W2CoPt (Pmm2)

This crystal was built from W2IrPt (Pmm2; itself made from MoIr by substitution) by replacing Ir by Co.

How was it computed?
The geometry is from r2SCAN (VASP, 500 eV cutoff) under symmetry constraints. Values from PBEsol (GPAW) and the machine-learned potential SevenNet-l3i5 follow a separate relaxation.

Computing times, on virtual CPUs of a shared Intel Xeon server
Method | k-points | One run
r2SCAN (VASP) | 14×8×8 | not given
r2SCAN (GPAW) | 14×8×8 | 3.8 min on 8 CPUs
PBEsol (GPAW) | 14×8×8 | 92 s on 6 CPUs
SevenNet-l3i5 | n/a | under 1 s on 1 CPU
One run is the wall time to compute the 4-atom cell from scratch, at fixed geometry with those k-points, plus any analysis of its bands, orbitals and charges, which differs between methods.

The properties listed below are for a state with no moment on Co. The Fermi velocity is from interpolated bands, which at times puts it 10 to 20% too low. The density of states is a broadened average over interpolated bands, and can be 20% or more from the value at the Fermi level itself.

Where are the atoms?
The crystal is orthorhombic (Pmm2). Its primitive cell in extended XYZ format, in Å:
4
Lattice="0 0 2.7031 4.3702 0 0 0 4.8121 0" pbc="T T T"
W 0 0.846 0
W 2.185 4.035 0
Co 2.185 1.566 1.352
Pt 0 3.176 1.352

What does the calculation predict?
Formation energy (eV/atom): r2SCAN gives 0.019, PBEsol gives −0.095, SevenNet-l3i5 gives −0.074
Volume per atom (Å³): r2SCAN gives 14.21, PBEsol gives 14.01, SevenNet-l3i5 gives 14.58
Density of states at E_F (states/eV per atom): r2SCAN gives 0.53, PBEsol gives 0.57
Mean Fermi velocity (10⁵ m/s): r2SCAN gives 4.8, PBEsol gives 4.5

It has no band gap in r2SCAN, and the states at the Fermi level are mainly W d and Co d.

What is known of its stability?
At 0 K, SevenNet-l3i5 finds it unstable against strain.